Relaxed structures: Rb2HOBr

Films of Rb2HOBr were cut with (010) or (100) faces. Each has the bulk's composition, and bare surfaces. The in-plane lattice was held at the bulk's, and all atoms relaxed.

The (010) surface of Rb2HOBr (P21/m), 8.8 Å film, relaxed in PBEsol:
20
Lattice="8.8737 0.0001 0 -2.1694 6.541 0 0 0 19.6056" pbc="T T F"
H 0.789 1.238 5.87
Br 5.393 2.192 6.365
O 0.714 0.735 6.696
Rb 3.965 5.376 6.67
Rb -1.236 4.679 6.751
Rb 2.803 1.421 8.402
Rb 7.944 1.289 8.725
Br 1.434 4.559 8.716
O 5.673 5.134 8.804
H 5.508 4.178 8.908
H 1.196 2.364 10.698
O 1.031 1.407 10.801
Br 5.271 1.982 10.889
Rb -1.24 5.252 10.881
Rb 3.901 5.12 11.204
Rb 2.74 1.165 12.936
Rb 7.94 1.863 12.855
O 5.99 5.806 12.91
Br 1.311 4.349 13.24
H 5.916 5.303 13.736

The (100) surface of Rb2HOBr (P21/m), 13.1 Å film, relaxed in HSE06:
20
Lattice="4.4924 0 0 0 8.9904 0 0 0 23.6017" pbc="T T F"
O 1.123 1.139 6.416
Rb 3.369 2.996 6.51
Rb 3.369 8.288 6.525
Br 1.123 5.636 7.216
H 1.123 1.158 7.379
H 3.369 5.663 9.588
Br 3.369 1.216 9.651
Rb 1.123 3.811 10.398
Rb 1.123 7.586 10.375
O 3.369 5.661 10.549
O 1.123 7.924 13.053
Rb 3.369 0.783 13.204
Rb 3.369 5.999 13.227
Br 1.123 3.379 13.951
H 1.123 7.922 14.014
H 3.369 3.436 16.223
Br 3.369 7.949 16.386
Rb 1.123 1.599 17.092
Rb 1.123 5.297 17.077
O 3.369 3.455 17.186

The (100) surface of Rb2HOBr (P21/m), 13.1 Å film, relaxed in PBEsol:
20
Lattice="4.4038 0 0 0 8.8737 0 0 0 23.6017" pbc="T T F"
O 1.101 1.125 6.589
Rb 3.303 2.96 6.656
Rb 3.303 8.178 6.685
Br 1.101 5.56 7.366
H 1.101 1.148 7.567
H 3.303 5.588 9.576
Br 3.303 1.2 9.689
Rb 1.101 3.76 10.433
Rb 1.101 7.489 10.402
O 3.303 5.594 10.553
O 1.101 7.815 13.049
Rb 3.303 0.775 13.169
Rb 3.303 5.92 13.2
Br 1.101 3.335 13.913
H 1.101 7.821 14.025
H 3.303 3.387 16.035
Br 3.303 7.848 16.236
Rb 1.101 1.574 16.946
Rb 1.101 5.231 16.917
O 3.303 3.409 17.012

The (100) surface of Rb2HOBr (P21/m), 13.1 Å film, relaxed in r2SCAN:
20
Lattice="4.4732 0 0 0 8.9272 0 0 0 23.6017" pbc="T T F"
O 1.118 1.129 6.525
Rb 3.355 2.973 6.6
Rb 3.355 8.227 6.637
Br 1.118 5.591 7.303
H 1.118 1.156 7.491
H 3.355 5.625 9.582
Br 3.355 1.213 9.684
Rb 1.118 3.793 10.413
Rb 1.118 7.534 10.382
O 3.355 5.637 10.547
O 1.118 7.852 13.055
Rb 3.355 0.769 13.189
Rb 3.355 5.955 13.22
Br 1.118 3.349 13.918
H 1.118 7.864 14.02
H 3.355 3.407 16.111
Br 3.355 7.898 16.299
Rb 1.118 1.589 17.002
Rb 1.118 5.263 16.964
O 3.355 3.433 17.077
